Relaxed structures: BiSbTe3

Biaxial strain was applied to a sheet of BiSbTe3 in its plane. Positive strain is tensile. Only the atoms relaxed in the strained cells.

A sheet of BiSbTe3, -1% biaxial strain in its plane, relaxed in PBEsol (VASP):
5
Lattice="4.2475 0 0 -2.1237 3.6784 0 0 0 20.4417" pbc="T T F"
Te 0 2.452 6.468
Bi 2.124 1.226 8.243
Te 0 0 10.326
Sb 0 2.452 12.285
Te 2.124 1.226 13.977

A sheet of BiSbTe3, -0.5% biaxial strain in its plane, relaxed in PBEsol (VASP):
5
Lattice="4.2689 0 0 -2.1345 3.697 0 0 0 20.4417" pbc="T T F"
Te 0 2.465 6.488
Bi 2.134 1.232 8.252
Te 0 0 10.326
Sb 0 2.465 12.275
Te 2.134 1.232 13.958

A sheet of BiSbTe3, +0.5% biaxial strain in its plane, relaxed in PBEsol (VASP):
5
Lattice="4.3118 0 0 -2.1559 3.7342 0 0 0 20.4417" pbc="T T F"
Te 0 2.489 6.527
Bi 2.156 1.245 8.272
Te 0 0 10.325
Sb 0 2.489 12.256
Te 2.156 1.245 13.919

A sheet of BiSbTe3, +1% biaxial strain in its plane, relaxed in PBEsol (VASP):
5
Lattice="4.3333 0 0 -2.1666 3.7527 0 0 0 20.4417" pbc="T T F"
Te 0 2.502 6.546
Bi 2.167 1.251 8.281
Te 0 0 10.325
Sb 0 2.502 12.247
Te 2.167 1.251 13.9
